Relaxed structures: Mn2FeTe3

Biaxial strain was applied to Mn2FeTe3 in the (0001) plane. Positive strain is tensile. The atoms and the rest of the lattice relaxed, so that the only stress is the imposed one.

Mn2FeTe3 (R-3c), -3% biaxial strain in the (0001) plane, spin-polarized, relaxed in PBEsol (VASP):
{"group": "R-3c", "cell": {"a": 6.892, "c": 15.842}, "sites": [["Fe", "6b", 0, 0, 0], ["Mn", "12c", 0, 0, 0.1665], ["Te", "18e", 0, 0.3376, 0.75]]}

Mn2FeTe3 (R-3c), -1.5% biaxial strain in the (0001) plane, spin-polarized, relaxed in PBEsol (VASP):
{"group": "R-3c", "cell": {"a": 6.998, "c": 15.743}, "sites": [["Fe", "6b", 0, 0, 0], ["Mn", "12c", 0, 0, 0.1658], ["Te", "18e", 0, 0.3375, 0.75]]}

Mn2FeTe3 (R-3c), +1.5% biaxial strain in the (0001) plane, spin-polarized, relaxed in PBEsol (VASP):
{"group": "R-3c", "cell": {"a": 7.211, "c": 15.611}, "sites": [["Fe", "6b", 0, 0, 0], ["Mn", "12c", 0, 0, 0.1645], ["Te", "18e", 0, 0.3374, 0.75]]}

Mn2FeTe3 (R-3c), +3% biaxial strain in the (0001) plane, spin-polarized, relaxed in PBEsol (VASP):
{"group": "R-3c", "cell": {"a": 7.318, "c": 15.528}, "sites": [["Fe", "6b", 0, 0, 0], ["Mn", "12c", 0, 0, 0.164], ["Te", "18e", 0, 0.3374, 0.75]]}

Mn2FeTe3 (R-3c), +3% biaxial strain in the (0001) plane, other dimensions held, spin-polarized, relaxed in PBEsol (VASP):
{"group": "R-3c", "cell": {"a": 7.318, "c": 15.63}, "sites": [["Fe", "6b", 0, 0, 0], ["Mn", "12c", 0, 0, 0.1638], ["Te", "18e", 0, 0.3373, 0.75]]}
